Crystal record: TlPtAsO6 (P312)

The starting structure is a calculated one from the Alexandria database (agm005092685).

Method
r2SCAN: meta-GGA DFT (VASP), gave the structure
HSE06: hybrid DFT (VASP), at the r2SCAN geometry
PBEsol: plane-wave DFT (VASP), relaxed for itself
RPA@r2SCAN: random-phase approximation (VASP), at the r2SCAN geometry

Computing times, on virtual CPUs of a shared Intel Xeon server
Method | k-points | One run
r2SCAN (VASP) | 8×8×7 | not given
r2SCAN (GPAW) | 8×8×7 | 3.3 min on 6 CPUs
PBEsol (VASP) | 8×8×7 | not given
TPSS (VASP) | 8×8×7 | not given
TM (VASP) | 8×8×7 | not given
HSE06 (VASP) | 8×8×8 | not given
HSE12 (VASP) | 4×4×4 | not given
RPA@r2SCAN (VASP) | n/a | not given
One run is the wall time to compute the 9-atom cell from scratch, at fixed geometry with those k-points, plus any analysis of its bands, orbitals and charges, which differs between methods. HSE06 (VASP) takes its exact exchange from every second k-point along each axis. The RPA's time for a cell covers about twenty starts of its program, on the primitive cell and several k-meshes, which count as one run.

Spin-orbit coupling is left out of the properties listed below, though the crystal holds Pt and Tl. The RPA's numerical error is about 5 meV per atom in a crystal with a clear gap and 15 in one without, or at times three times that, so it doesn't resolve smaller differences. The density of states is a broadened average over interpolated bands, and can be 20% or more from the value at the Fermi level itself.

Properties
Band gap (eV): r2SCAN gives 0.46, HSE06 gives 1.60, PBEsol gives 0.00
Formation energy (eV/atom): r2SCAN gives −1.009, PBEsol gives −0.966, RPA@r2SCAN gives −0.983
Volume per atom (Å³): r2SCAN gives 11.74, PBEsol gives 11.78
Density of states at E_F (states/eV per atom): PBEsol gives 0.18

In r2SCAN the gap is indirect; the valence edge is mainly O p and Pt d. The hybrid HSE12 in the program VASP disagrees on the band gap, giving 2.10 eV.

Stability
At 0 K, the machine-learned potential MACE-MPA-0 finds no imaginary vibration in a supercell of 72 atoms.

Structure
data_TlPtAsO6
_symmetry_space_group_name_H-M 'P312'
_symmetry_Int_Tables_number 149
_cell_length_a 5.083
_cell_length_b 5.083
_cell_length_c 4.721
_cell_angle_alpha 90
_cell_angle_beta 90
_cell_angle_gamma 120
loop_
_atom_site_label
_atom_site_fract_x
_atom_site_fract_y
_atom_site_fract_z
O1 0.3767 0.0219 0.2799
As1 0.6667 0.3333 0.5
Pt1 0.3333 0.6667 0.5
Tl1 0 0 0